Relaxed structures: Pb2Cd2SnSe5

Films of Pb2Cd2SnSe5 were cut with (010) or (100) faces. Each has the bulk's composition, and bare surfaces. Indices refer to the conventional cell of the ordered crystal (C2/m). On the hexagonal axes of the simpler crystal in which Cd and Sn aren't told apart, (010) is of the type {11-20}. The in-plane lattice was held at the bulk's, and all atoms relaxed.

Pb2Cd2SnSe5 (R-3m), relaxed in PBEsol:
{"group": "R-3m", "cell": {"a": 4.177, "c": 50.583}, "sites": [["Cd", "6c", 0, 0, 0.3978], ["Pb", "6c", 0, 0, 0.2026], ["Se", "3b", 0, 0, 0.5], ["Se", "6c", 0, 0, 0.0939], ["Se", "6c", 0, 0, 0.299], ["Sn", "3a", 0, 0, 0]]}

The (010) surface of Pb2Cd2SnSe5 (R-3m), 8.4 Å film, relaxed in HSE06:
40
Lattice="17.2637 0.0078 0 -1.0347 7.2351 0 0 0 19.2648" pbc="T T F"
Se 1.529 1.158 6.1
Se 11.857 2.392 6.068
Se 4.372 4.851 6.068
Se 14.7 6.085 6.1
Pb 6.608 2.182 6.243
Pb 9.621 5.061 6.243
Se 8.632 0.004 6.298
Sn -0.517 3.618 6.301
Cd 13.788 0.649 6.9
Cd 2.441 6.594 6.9
Cd 2.981 2.997 7.301
Cd 13.248 4.246 7.301
Sn 0 0 8.092
Se 8.115 3.621 8.137
Se 4.942 1.182 8.244
Pb 10.292 1.372 8.199
Se 15.261 2.445 8.223
Se 0.968 4.798 8.223
Pb 5.937 5.871 8.199
Se 11.287 6.061 8.244
Se 1.485 1.18 11.042
Se 11.804 2.444 11.021
Se 4.425 4.799 11.021
Se 14.744 6.062 11.042
Se 8.632 0.004 11.128
Pb 6.454 2.253 11.066
Pb 9.775 4.99 11.066
Sn -0.517 3.618 11.173
Cd 13.766 0.628 11.963
Cd 2.463 6.615 11.963
Cd 2.959 2.977 12.365
Cd 13.27 4.266 12.365
Sn 0 0 12.964
Pb 10.138 1.444 13.022
Se 8.115 3.621 12.967
Pb 6.091 5.799 13.022
Se 4.89 1.233 13.197
Se 15.218 2.468 13.165
Se 1.011 4.775 13.165
Se 11.339 6.01 13.197

The (010) surface of Pb2Cd2SnSe5 (R-3m), 8.4 Å film, relaxed in PBEsol:
40
Lattice="17.0273 -0.0003 0 -1.0239 7.1622 0 0 0 19.2648" pbc="T T F"
Se 11.74 2.389 6.191
Se 4.264 4.773 6.191
Se 8.514 0 6.273
Se 1.507 1.2 6.255
Se 14.496 5.962 6.255
Pb 6.491 2.166 6.395
Pb 9.512 4.996 6.395
Sn -0.512 3.581 6.552
Cd 13.615 0.618 7.009
Cd 2.389 6.544 7.009
Cd 2.937 2.977 7.549
Cd 13.067 4.185 7.549
Sn 0 0 8.276
Pb 10.13 1.319 8.268
Se 8.002 3.581 8.303
Pb 5.874 5.842 8.268
Se 4.863 1.139 8.423
Se 11.14 6.023 8.423
Se 15.023 2.351 8.469
Se 0.98 4.811 8.469
Se 1.492 1.23 10.796
Se 11.652 2.442 10.842
Se 4.351 4.72 10.842
Se 14.511 5.932 10.796
Se 8.514 0 10.962
Pb 6.386 2.261 10.997
Sn -0.512 3.581 10.989
Pb 9.618 4.901 10.997
Cd 13.579 0.604 11.716
Cd 2.425 6.558 11.716
Cd 2.901 2.963 12.256
Cd 13.103 4.199 12.256
Sn 0 0 12.713
Pb 10.024 1.415 12.87
Pb 5.979 5.747 12.87
Se 15.008 2.381 13.01
Se 8.002 3.581 12.992
Se 0.995 4.781 13.01
Se 4.776 1.192 13.074
Se 11.228 5.97 13.074

The (010) surface of Pb2Cd2SnSe5 (R-3m), 8.4 Å film, relaxed in r2SCAN:
40
Lattice="17.306 0.0164 0 -1.0336 7.2278 0 0 0 19.2648" pbc="T T F"
Se 11.913 2.404 6.133
Se 4.359 4.84 6.133
Se 1.548 1.183 6.181
Se 14.724 6.061 6.181
Se 8.653 0.008 6.277
Pb 6.607 2.17 6.278
Pb 9.665 5.075 6.278
Sn -0.517 3.614 6.399
Cd 13.825 0.646 6.957
Cd 2.447 6.599 6.957
Cd 2.994 3.003 7.435
Cd 13.278 4.241 7.435
Sn 0 0 8.162
Pb 10.3 1.367 8.224
Se 8.136 3.622 8.154
Pb 5.972 5.878 8.224
Se 4.958 1.176 8.319
Se 15.29 2.43 8.317
Se 0.983 4.815 8.317
Se 11.314 6.069 8.319
Se 1.5 1.201 10.948
Se 11.831 2.455 10.946
Se 4.441 4.79 10.946
Se 14.773 6.043 10.948
Pb 6.489 2.264 11.041
Pb 9.784 4.98 11.041
Se 8.653 0.008 11.111
Sn -0.517 3.614 11.103
Cd 13.795 0.627 11.83
Cd 2.478 6.617 11.83
Cd 2.964 2.985 12.308
Cd 13.308 4.259 12.308
Sn 0 0 12.866
Pb 10.182 1.461 12.987
Se 8.136 3.622 12.988
Pb 6.09 5.784 12.987
Se 4.876 1.226 13.132
Se 15.241 2.447 13.084
Se 1.031 4.797 13.084
Se 11.396 6.018 13.132

The (100) surface of Pb2Cd2SnSe5 (R-3m), 10.7 Å film, relaxed in HSE06:
30
Lattice="17.2637 0 0 0 4.2197 0 0 0 23.0467" pbc="T T F"
Pb 10.391 2.11 6.104
Se 1.459 0 6.318
Se 5.258 2.11 6.984
Cd 3.793 0 7.508
Se 9.272 0 7.531
Sn 0.384 2.11 7.691
Se 12.646 2.11 7.88
Cd 14.135 0 8.148
Pb 7.223 2.11 8.877
Se 2.26 2.11 9.71
Se 15.904 0 9.964
Pb 11.195 0 10.236
Se 6.115 0 10.678
Sn 1.038 0 11.523
Cd 4.304 2.11 11.506
Se 9.67 2.11 11.523
Cd 15.036 2.11 11.541
Se 13.224 0 12.369
Pb 8.145 0 12.811
Se 3.436 0 13.082
Se 17.079 2.11 13.337
Pb 12.117 2.11 14.169
Cd 5.205 0 14.899
Se 6.693 2.11 15.166
Sn 1.692 2.11 15.356
Se 10.067 0 15.515
Cd 15.547 0 15.539
Se 14.082 2.11 16.063
Se 0.617 0 16.729
Pb 8.949 2.11 16.943

The (100) surface of Pb2Cd2SnSe5 (R-3m), 10.7 Å film, relaxed in PBEsol:
30
Lattice="17.0273 0 0 0 4.1768 0 0 0 23.0467" pbc="T T F"
Pb 10.145 2.088 6.227
Se 1.406 0 6.412
Se 5.074 2.088 7.174
Se 8.994 0 7.652
Sn 0.249 2.088 7.724
Cd 3.627 0 7.85
Se 12.4 2.088 8.004
Cd 13.927 0 8.18
Pb 7.063 2.088 9.025
Se 2.237 2.088 9.728
Se 15.813 0 9.872
Pb 11.002 0 10.175
Se 5.938 0 10.82
Cd 14.869 2.088 11.435
Sn 1.024 0 11.523
Se 9.537 2.088 11.523
Cd 4.206 2.088 11.611
Se 13.137 0 12.226
Pb 8.073 0 12.872
Se 3.262 0 13.175
Se 16.838 2.088 13.319
Pb 12.012 2.088 14.022
Cd 5.148 0 14.867
Se 6.675 2.088 15.043
Cd 15.447 0 15.197
Sn 1.798 2.088 15.323
Se 10.081 0 15.395
Se 14.001 2.088 15.873
Se 0.642 0 16.635
Pb 8.93 2.088 16.819

The (100) surface of Pb2Cd2SnSe5 (R-3m), 10.7 Å film, relaxed in r2SCAN:
30
Lattice="17.306 0 0 0 4.2154 0 0 0 23.0467" pbc="T T F"
Pb 10.429 2.108 6.129
Se 1.501 0 6.326
Se 5.229 2.108 7.036
Se 9.283 0 7.551
Cd 3.777 0 7.676
Sn 0.376 2.108 7.655
Se 12.686 2.108 7.917
Cd 14.192 0 8.166
Pb 7.229 2.108 8.887
Se 2.273 2.108 9.701
Se 15.984 0 9.959
Pb 11.222 0 10.224
Se 6.1 0 10.692
Sn 1.041 0 11.523
Cd 4.319 2.108 11.524
Se 9.693 2.108 11.523
Cd 15.068 2.108 11.523
Se 13.287 0 12.354
Pb 8.165 0 12.822
Se 3.403 0 13.088
Se 17.114 2.108 13.346
Pb 12.158 2.108 14.159
Cd 5.195 0 14.881
Se 6.701 2.108 15.13
Cd 15.61 0 15.371
Sn 1.705 2.108 15.392
Se 10.104 0 15.496
Se 14.158 2.108 16.011
Se 0.58 0 16.72
Pb 8.958 2.108 16.918
